Computed properties of In4Ga2Sb5P (C2)

This crystal was modelled from In2GaSb3 (Immm; itself made from InSb by substitution) by replacing 16.7% of the Sb by P in an ordered pattern.

Method
Structure relaxed by r2SCAN in our DFT code. Relaxed separately: the hybrid HSE06 (our DFT code), PBEsol (our DFT code) and the machine-learned potential PET-OMat-S.

Computing times, on virtual CPUs of a shared AMD EPYC server
Method | k-points | One run
r2SCAN (our DFT code) | 5×5×5 | 3.1 min on 1 CPU
PBEsol (our DFT code) | 5×5×5 | 2.1 min on 1 CPU
r2SCAN+D4+SOC (our DFT code) | 5×5×5 | 3.1 min on 4 CPUs
rMS-RPBEl (VASP) | 5×5×5 | not given
HSE06 (our DFT code) | 5×5×5 | 2 min on 8 CPUs
PET-OMat-S | n/a | under 1 s on 1 CPU
One run is the wall time to compute the 12-atom cell from scratch, at fixed geometry with those k-points, plus any analysis of its bands, orbitals and charges, which differs between methods.

The formation energy's elemental references include orthorhombic P. HSE06 tends to make a metal's bands too wide and its moments too large, so a GGA is often nearer to measurement. The density of states is a broadened average over interpolated bands, and can be 20% or more from the value at the Fermi level itself.

Structure
{"space_group": "C2 (No. 5)", "abc_angstrom": [7.167, 12.47, 7.256], "angles": [90, 108.81, 90], "sites": [["Ga", "4c", 0.2157, 0.2685, 0.7185], ["In", "4c", 0.2286, 0.4189, 0.2592], ["In", "4c", 0.2622, 0.0688, 0.2602], ["P", "2b", 0, 0.4089, 0.5], ["Sb", "2a", 0, 0.8991, 0], ["Sb", "2b", 0, 0.0932, 0.5], ["Sb", "2a", 0, 0.5913, 0], ["Sb", "2a", 0, 0.2452, 0], ["Sb", "2b", 0, 0.7499, 0.5]]}

Properties
Property | r2SCAN | HSE06 | PBEsol | PET-OMat-S
Formation energy (eV/atom) | 0.003 | 0.033 | 0.022 | 0.051
Volume per atom (Å³) | 25.58 | 25.40 | 24.84 | 26.19
Bulk modulus (GPa) | n/a | n/a | n/a | 40
Density of states within 0.4 eV of E_F (states/eV per atom) | 0.51 | 0.46 | 0.54 | n/a

It has no band gap in r2SCAN. It has none in HSE06 either.

Stability
At 0 K, PET-OMat-S finds no imaginary vibration at the zone centre. Its r2SCAN energy of mixing from In2GaSb3 and In2GaP3 in the C2/m structure is +4 meV/atom.